Computed properties of Pb6Se3S2 (C2/m)

This crystal was derived from Pb6S5 (C2/m) by replacing 60% of the S by Se in an ordered pattern.

Method
Our DFT code relaxed the cell in r2SCAN, with our DFT code's soft PAW datasets, plane waves to 500 eV, Gaussian smearing of 0.1 eV. A copy was also relaxed with the hybrid HSE06 (our DFT code) and PBEsol (our DFT code).

Computing times, on virtual CPUs of a shared Intel Xeon server
Method | k-points | One run
r2SCAN (our DFT code) | 5×5×5 | 2.8 min on 1 CPU
PBEsol (our DFT code) | 5×5×5 | 2.7 min on 1 CPU
MS-B86bl (VASP) | 5×5×5 | not given
r2SCAN+SOC (our DFT code) | 5×5×5 | 2.4 min on 4 CPUs
HSE06 (our DFT code) | 5×5×5 | 93 s on 8 CPUs
One run is the wall time to compute the 11-atom cell from scratch, at fixed geometry with those k-points, plus any analysis of its bands, orbitals and charges, which differs between methods.

The formation energy's elemental references include the S8 molecule.

Structure
data_Pb6Se3S2
_symmetry_space_group_name_H-M 'C2/m'
_symmetry_Int_Tables_number 12
_cell_length_a 7.213
_cell_length_b 12.83
_cell_length_c 7.441
_cell_angle_alpha 90
_cell_angle_beta 109.51
_cell_angle_gamma 90
loop_
_atom_site_label
_atom_site_fract_x
_atom_site_fract_y
_atom_site_fract_z
Se1 0 0 0
S1 0 0.3233 0
Se2 0 0.1608 0.5
Pb1 0.7281 0 0.2487
Pb2 0.2635 0.1634 0.2513

Pb has 2 S at 2.93 to 3.04 and 3 Se at 3.02 to 3.11 Å.

Stability
At 0 K, r2SCAN finds it unstable, with imaginary vibration at the zone centre (down to 38i cm⁻¹), though PBEsol finds no imaginary vibration at the zone centre. Its r2SCAN energy of mixing from Pb6S5 and Pb6Se5 in the C2/m structure is +7 meV/atom.

Properties
Property | Method and value
Formation energy (eV/atom) | r2SCAN gives −0.515, HSE06 gives −0.426, PBEsol gives −0.402
Volume per atom (Å³) | r2SCAN gives 29.50, HSE06 gives 29.49, PBEsol gives 28.29
Bulk modulus (GPa) | PBEsol gives 38
Shear modulus (GPa) | PBEsol gives 17
Debye temperature from elasticity (K) | PBEsol gives 156

It has no band gap in r2SCAN. It has none in HSE06 either.